Relaxed structures: CuBS2

In CuBS2, one Cu atom in 10 was replaced by Na or Zr. All runs used one cell of 40 atoms, in which the atoms and the lattice relaxed.

Na substituting for Cu in CuBS2 (I-42d), 1 in 10, relaxed in r2SCAN:
{"group": "I-4", "cell": {"a": 11.302, "c": 8.975}, "sites": [["B", "2b", 0, 0, 0.5], ["B", "2d", 0, 0.5, 0.75], ["B", "8g", 0.0987, 0.204, 0.2508], ["B", "8g", 0.0998, 0.6943, 0.9999], ["Cu", "2c", 0, 0.5, 0.25], ["Cu", "8g", 0.0996, 0.2004, 0.7498], ["Cu", "8g", 0.1031, 0.7024, 0.5038], ["Na", "2a", 0, 0, 0], ["S", "8g", 0.0287, 0.3613, 0.8737], ["S", "8g", 0.0434, 0.8144, 0.1331], ["S", "8g", 0.0618, 0.8736, 0.6278], ["S", "8g", 0.0666, 0.339, 0.3792], ["S", "8g", 0.2282, 0.7604, 0.8757]]}

Na substituting for Cu in CuBS2 (I-42d), 1 in 10, relaxed in PBEsol:
{"group": "I-4", "cell": {"a": 11.189, "c": 8.962}, "sites": [["B", "2b", 0, 0, 0.5], ["B", "2d", 0, 0.5, 0.75], ["B", "8g", 0.0989, 0.204, 0.2509], ["B", "8g", 0.0997, 0.6939, 0.9995], ["Cu", "2c", 0, 0.5, 0.25], ["Cu", "8g", 0.0994, 0.2003, 0.7497], ["Cu", "8g", 0.1033, 0.7026, 0.5039], ["Na", "2a", 0, 0, 0], ["S", "8g", 0.0298, 0.361, 0.8737], ["S", "8g", 0.0441, 0.8141, 0.1339], ["S", "8g", 0.0615, 0.8729, 0.6278], ["S", "8g", 0.0655, 0.3393, 0.3793], ["S", "8g", 0.2287, 0.7598, 0.8757]]}

Na substituting for Cu in CuBS2 (I-42d), 1 in 10, relaxed in r2SCAN+D3(BJ):
{"group": "I-4", "cell": {"a": 11.247, "c": 8.927}, "sites": [["B", "2b", 0, 0, 0.5], ["B", "2d", 0, 0.5, 0.75], ["B", "8g", 0.0987, 0.2039, 0.2507], ["B", "8g", 0.0998, 0.6942, 0.9996], ["Cu", "2c", 0, 0.5, 0.25], ["Cu", "8g", 0.0995, 0.2002, 0.75], ["Cu", "8g", 0.1031, 0.7024, 0.5039], ["Na", "2a", 0, 0, 0], ["S", "8g", 0.029, 0.3613, 0.8737], ["S", "8g", 0.0434, 0.8146, 0.1328], ["S", "8g", 0.0617, 0.8735, 0.6279], ["S", "8g", 0.0664, 0.339, 0.3792], ["S", "8g", 0.2284, 0.7602, 0.8756]]}

Zr substituting for Cu in CuBS2 (I-42d), 1 in 10, spin-polarized, relaxed in r2SCAN:
{"group": "I-4", "cell": {"a": 11.293, "c": 9.019}, "sites": [["B", "2b", 0, 0, 0.5], ["B", "2c", 0, 0.5, 0.25], ["B", "8g", 0.0993, 0.1938, 0.7458], ["B", "8g", 0.1012, 0.7048, 0.0043], ["Cu", "2a", 0, 0, 0], ["Cu", "8g", 0.0983, 0.6971, 0.5029], ["Cu", "8g", 0.1031, 0.2025, 0.2522], ["S", "8g", 0.0298, 0.861, 0.6225], ["S", "8g", 0.0417, 0.314, 0.8833], ["S", "8g", 0.0621, 0.3732, 0.3765], ["S", "8g", 0.0675, 0.84, 0.1305], ["S", "8g", 0.2281, 0.2599, 0.6242], ["Zr", "2d", 0, 0.5, 0.75]]}

Zr substituting for Cu in CuBS2 (I-42d), 1 in 10, spin-polarized, relaxed in PBEsol:
{"group": "I-4", "cell": {"a": 11.172, "c": 9.0}, "sites": [["B", "2b", 0, 0, 0.5], ["B", "2c", 0, 0.5, 0.25], ["B", "8g", 0.0993, 0.1935, 0.745], ["B", "8g", 0.1019, 0.7047, 0.0045], ["Cu", "2a", 0, 0, 0], ["Cu", "8g", 0.0983, 0.6963, 0.5041], ["Cu", "8g", 0.1032, 0.2026, 0.2517], ["S", "8g", 0.031, 0.8607, 0.6226], ["S", "8g", 0.0415, 0.3142, 0.8828], ["S", "8g", 0.0616, 0.3723, 0.3765], ["S", "8g", 0.0668, 0.8404, 0.1303], ["S", "8g", 0.2289, 0.2588, 0.6237], ["Zr", "2d", 0, 0.5, 0.75]]}

Zr substituting for Cu in CuBS2 (I-42d), 1 in 10, spin-polarized, relaxed in r2SCAN+D3(BJ):
{"group": "I-4", "cell": {"a": 11.239, "c": 8.969}, "sites": [["B", "2b", 0, 0, 0.5], ["B", "2d", 0, 0.5, 0.75], ["B", "8g", 0.0992, 0.6938, 0.9957], ["B", "8g", 0.1012, 0.2049, 0.2543], ["Cu", "2c", 0, 0.5, 0.25], ["Cu", "8g", 0.0984, 0.1971, 0.7528], ["Cu", "8g", 0.1031, 0.7026, 0.5024], ["S", "8g", 0.0301, 0.3609, 0.8725], ["S", "8g", 0.0418, 0.814, 0.1335], ["S", "8g", 0.062, 0.8731, 0.6265], ["S", "8g", 0.0672, 0.3401, 0.3806], ["S", "8g", 0.2283, 0.7598, 0.8742], ["Zr", "2a", 0, 0, 0]]}
